Relaxed structures: Hf2Zr3TiN6

Biaxial strain was applied to Hf2Zr3TiN6 in the (001) plane. Positive strain is tensile. Indices refer to the conventional cell of the ordered crystal (Cm). The atoms and the rest of the lattice relaxed, so that the only stress is the imposed one.

Hf2Zr3TiN6 (Cm), +0.5% biaxial strain in the (001) plane, relaxed in PBEsol (VASP):
{"group": "Cm", "cell": {"a": 10.58, "b": 3.184, "c": 8.973, "beta": 115.57}, "sites": [["Hf", "2a", 0.0002, 0, 0.499], ["Hf", "2a", 0.1672, 0.5, 0.8373], ["N", "2a", 0.0062, 0, 0.7552], ["N", "2a", 0.1582, 0.5, 0.0759], ["N", "2a", 0.1634, 0.5, 0.5852], ["N", "2a", 0.3354, 0, 0.918], ["N", "2a", 0.3374, 0, 0.4185], ["N", "2a", 0.4989, 0.5, 0.2468], ["Ti", "2a", 0.499, 0.5, 0.0007], ["Zr", "2a", 0.1652, 0.5, 0.3283], ["Zr", "2a", 0.3327, 0, 0.1636], ["Zr", "2a", 0.3361, 0, 0.6714]]}

Hf2Zr3TiN6 (Cm), +1% biaxial strain in the (001) plane, relaxed in PBEsol (VASP):
{"group": "Cm", "cell": {"a": 10.633, "b": 3.2, "c": 8.968, "beta": 115.87}, "sites": [["Hf", "2a", 0.3329, 0, 0.1628], ["Hf", "2a", 0.4998, 0.5, 0.501], ["N", "2a", 0.001, 0, 0.7532], ["N", "2a", 0.1626, 0.5, 0.5815], ["N", "2a", 0.1649, 0.5, 0.0822], ["N", "2a", 0.3367, 0, 0.4148], ["N", "2a", 0.3414, 0, 0.9239], ["N", "2a", 0.4938, 0.5, 0.2449], ["Ti", "2a", 0.001, 0, 0.9993], ["Zr", "2a", 0.1639, 0.5, 0.3284], ["Zr", "2a", 0.1671, 0.5, 0.8362], ["Zr", "2a", 0.3349, 0, 0.6719]]}

Hf2Zr3TiN6 (Cm), +1.5% biaxial strain in the (001) plane, relaxed in PBEsol (VASP):
{"group": "Cm", "cell": {"a": 10.685, "b": 3.215, "c": 8.964, "beta": 116.16}, "sites": [["Hf", "2a", 0.333, 0, 0.1629], ["Hf", "2a", 0.4999, 0.5, 0.501], ["N", "2a", 0.0009, 0, 0.7532], ["N", "2a", 0.1625, 0.5, 0.5814], ["N", "2a", 0.1653, 0.5, 0.0823], ["N", "2a", 0.3368, 0, 0.4148], ["N", "2a", 0.3411, 0, 0.9237], ["N", "2a", 0.4938, 0.5, 0.2449], ["Ti", "2a", 0.0009, 0, 0.9993], ["Zr", "2a", 0.1638, 0.5, 0.3283], ["Zr", "2a", 0.167, 0.5, 0.8361], ["Zr", "2a", 0.3351, 0, 0.672]]}

Hf2Zr3TiN6 (Cm), +1.5% biaxial strain in the (001) plane, other dimensions held, relaxed in PBEsol (VASP):
{"group": "Cm", "cell": {"a": 10.685, "b": 3.215, "c": 9.003, "beta": 115.6}, "sites": [["Hf", "2a", 0.3334, 0, 0.1628], ["Hf", "2a", 0.4998, 0.5, 0.501], ["N", "2a", 0.0007, 0, 0.7529], ["N", "2a", 0.1623, 0.5, 0.5814], ["N", "2a", 0.1657, 0.5, 0.0825], ["N", "2a", 0.337, 0, 0.4148], ["N", "2a", 0.3409, 0, 0.9238], ["N", "2a", 0.4938, 0.5, 0.245], ["Ti", "2a", 0.0009, 0, 0.9992], ["Zr", "2a", 0.164, 0.5, 0.3283], ["Zr", "2a", 0.1666, 0.5, 0.8362], ["Zr", "2a", 0.3349, 0, 0.672]]}
